Relaxed structures: Ni

In pure Ni, every Ni atom was replaced by Fe or Co. Each began in the structure of Ni, and the atoms and the lattice relaxed within its symmetry.

Co (Fm-3m), spin-polarized, relaxed in AM05 (Quantum ESPRESSO):
{"group": "Fm-3m", "cell": {"a": 3.456}, "sites": [["Co", "4a", 0, 0, 0]]}

Co (Fm-3m), spin-polarized, relaxed in LDA (CP2K):
{"group": "Fm-3m", "cell": {"a": 3.439}, "sites": [["Co", "4a", 0, 0, 0]]}
